Relaxed structures: VSi2

Biaxial strain was applied to VSi2 in the (11-20) plane. Positive strain is tensile. The atoms and the rest of the lattice relaxed, so that the only stress is the imposed one.

VSi2 (P6222), relaxed in r2SCAN (VASP):
{"group": "P6_222", "cell": {"a": 4.534, "c": 6.322}, "sites": [["Si", "6i", 0.1625, 0.325, 0], ["V", "3c", 0, 0.5, "2/3"]]}

VSi2 (P6222), relaxed in MS-B86bl (VASP):
{"group": "P6_222", "cell": {"a": 4.55, "c": 6.339}, "sites": [["Si", "6i", 0.1627, 0.3253, 0], ["V", "3c", 0, 0.5, "2/3"]]}

VSi2 (P6222), -0.5% biaxial strain in the (11-20) plane, relaxed in r2SCAN (VASP):
{"group": "C222", "cell": {"a": 4.542, "b": 7.814, "c": 6.29}, "sites": [["Si", "4h", 0, 0.1628, 0.5], ["Si", "8l", 0.2437, 0.0812, 0.1668], ["V", "2c", 0, 0.5, 0.5], ["V", "4k", 0.25, 0.25, 0.8332]]}

VSi2 (P6222), -0.5% biaxial strain in the (11-20) plane, relaxed in PBEsol (Quantum ESPRESSO):
{"group": "C222", "cell": {"a": 4.532, "b": 7.796, "c": 6.285}, "sites": [["Si", "4h", 0, 0.1634, 0.5], ["Si", "8l", 0.2446, 0.0815, 0.1668], ["V", "2c", 0, 0.5, 0.5], ["V", "4k", 0.25, 0.25, 0.8332]]}

VSi2 (P6222), -0.5% biaxial strain in the (11-20) plane, relaxed in MS-B86bl (VASP):
{"group": "C222", "cell": {"a": 4.558, "b": 7.842, "c": 6.307}, "sites": [["Si", "4h", 0, 0.1629, 0.5], ["Si", "8l", 0.2439, 0.0812, 0.1668], ["V", "2c", 0, 0.5, 0.5], ["V", "4k", 0.25, 0.25, 0.8332]]}

VSi2 (P6222), +0.5% biaxial strain in the (11-20) plane, relaxed in r2SCAN (VASP):
{"group": "C222", "cell": {"a": 4.526, "b": 7.893, "c": 6.353}, "sites": [["Si", "4h", 0, 0.1623, 0.5], ["Si", "8l", 0.2439, 0.0813, 0.1665], ["V", "2c", 0, 0.5, 0.5], ["V", "4k", 0.25, 0.25, 0.8335]]}

VSi2 (P6222), +0.5% biaxial strain in the (11-20) plane, relaxed in PBEsol (Quantum ESPRESSO):
{"group": "C222", "cell": {"a": 4.516, "b": 7.874, "c": 6.348}, "sites": [["Si", "4h", 0, 0.1629, 0.5], ["Si", "8l", 0.2448, 0.0817, 0.1665], ["V", "2c", 0, 0.5, 0.5], ["V", "4k", 0.25, 0.25, 0.8335]]}

VSi2 (P6222), +0.5% biaxial strain in the (11-20) plane, relaxed in MS-B86bl (VASP):
{"group": "C222", "cell": {"a": 4.542, "b": 7.921, "c": 6.37}, "sites": [["Si", "4h", 0, 0.1624, 0.5], ["Si", "8l", 0.2441, 0.0814, 0.1665], ["V", "2c", 0, 0.5, 0.5], ["V", "4k", 0.25, 0.25, 0.8334]]}

VSi2 (P6222), +1% biaxial strain in the (11-20) plane, relaxed in r2SCAN (VASP):
{"group": "C222", "cell": {"a": 4.519, "b": 7.932, "c": 6.385}, "sites": [["Si", "4h", 0, 0.162, 0.5], ["Si", "8l", 0.244, 0.0814, 0.1664], ["V", "2c", 0, 0.5, 0.5], ["V", "4k", 0.25, 0.25, 0.8336]]}

VSi2 (P6222), +1% biaxial strain in the (11-20) plane, relaxed in PBEsol (Quantum ESPRESSO):
{"group": "C222", "cell": {"a": 4.508, "b": 7.913, "c": 6.38}, "sites": [["Si", "4h", 0, 0.1627, 0.5], ["Si", "8l", 0.2449, 0.0818, 0.1664], ["V", "2c", 0, 0.5, 0.5], ["V", "4k", 0.25, 0.25, 0.8336]]}

VSi2 (P6222), +1% biaxial strain in the (11-20) plane, relaxed in MS-B86bl (VASP):
{"group": "C222", "cell": {"a": 4.534, "b": 7.96, "c": 6.402}, "sites": [["Si", "4h", 0, 0.1621, 0.5], ["Si", "8l", 0.2442, 0.0816, 0.1664], ["V", "2c", 0, 0.5, 0.5], ["V", "4k", 0.25, 0.25, 0.8335]]}

VSi2 (P6222), +1% biaxial strain in the (11-20) plane, other dimensions held, relaxed in r2SCAN (VASP):
{"group": "C222", "cell": {"a": 4.534, "b": 7.932, "c": 6.385}, "sites": [["Si", "4h", 0, 0.1621, 0.5], ["Si", "8l", 0.2439, 0.0814, 0.1665], ["V", "2c", 0, 0.5, 0.5], ["V", "4k", 0.25, 0.25, 0.8335]]}

VSi2 (P6222), +1% biaxial strain in the (11-20) plane, other dimensions held, relaxed in PBEsol (Quantum ESPRESSO):
{"group": "C222", "cell": {"a": 4.523, "b": 7.913, "c": 6.38}, "sites": [["Si", "4h", 0, 0.1627, 0.5], ["Si", "8l", 0.2448, 0.0817, 0.1665], ["V", "2c", 0, 0.5, 0.5], ["V", "4k", 0.25, 0.25, 0.8335]]}

VSi2 (P6222), +1% biaxial strain in the (11-20) plane, other dimensions held, relaxed in MS-B86bl (VASP):
{"group": "C222", "cell": {"a": 4.55, "b": 7.96, "c": 6.402}, "sites": [["Si", "4h", 0, 0.1622, 0.5], ["Si", "8l", 0.2441, 0.0815, 0.1664], ["V", "2c", 0, 0.5, 0.5], ["V", "4k", 0.25, 0.25, 0.8334]]}
